Crystal record: Sn2BiScSe5 (Cmc21)

This crystal was derived from Sn2BiSbSe5 (Cmc21) by replacing Sb by Sc.

How was it computed?
We optimised the atoms and lattice with plane-wave PBEsol in VASP, keeping the symmetry. For comparison we relaxed it with the machine-learned potential PET-OMAD-S.

Computing times, on virtual CPUs of a shared Intel Xeon server
Method | k-points | One run
PBEsol (VASP) | 7×7×2 | 3.8 min on 8 CPUs
HSE06 (VASP) | 4×4×1 | 23 min on 16 CPUs
PET-OMAD-S | n/a | under 1 s on 1 CPU
One run is the wall time to compute the 18-atom cell from scratch, at fixed geometry with those k-points, plus any analysis of its bands, orbitals and charges, which differs between methods.

A machine-learned potential finds that this structure, once disturbed, distorts and gains at least 38 meV per atom. The density of states is a broadened average over interpolated bands, and can be 20% or more from the value at the Fermi level itself.

Where are the atoms?
The crystal is orthorhombic (Cmc21). Its primitive cell in POSCAR format:
Sn2BiScSe5
1.0
-3.9501 0 0
-1.9751 8.5842 0
0 0 -14.5016
Se Sn Sc Bi
10 4 2 2
Direct
0.9836 0.0327 0.3135
0.0164 0.9673 0.8135
0.8811 0.2377 0.5661
0.1189 0.7623 0.0661
0.79 0.42 0.9595
0.21 0.58 0.4595
0.7627 0.4746 0.2179
0.2373 0.5254 0.7179
0.5726 0.8549 0.6317
0.4274 0.1451 0.1317
0.6352 0.7296 0.8271
0.3648 0.2704 0.3271
0.598 0.804 0.2003
0.402 0.196 0.7003
0.7273 0.5455 0.5865
0.2727 0.4545 0.0865
0.9494 0.1013 0.9954
0.0506 0.8987 0.4954

What is known of its stability?
At 0 K, PET-OMAD-S finds a vibration that is very soft or unstable.

What does the calculation predict?
Formation energy (eV/atom): PBEsol gives −0.675, PET-OMAD-S gives −0.680
Volume per atom (Å³): PBEsol gives 27.32, PET-OMAD-S gives 27.48
Density of states within 0.4 eV of E_F (states/eV per atom): PBEsol gives 0.18

It has no band gap in PBEsol.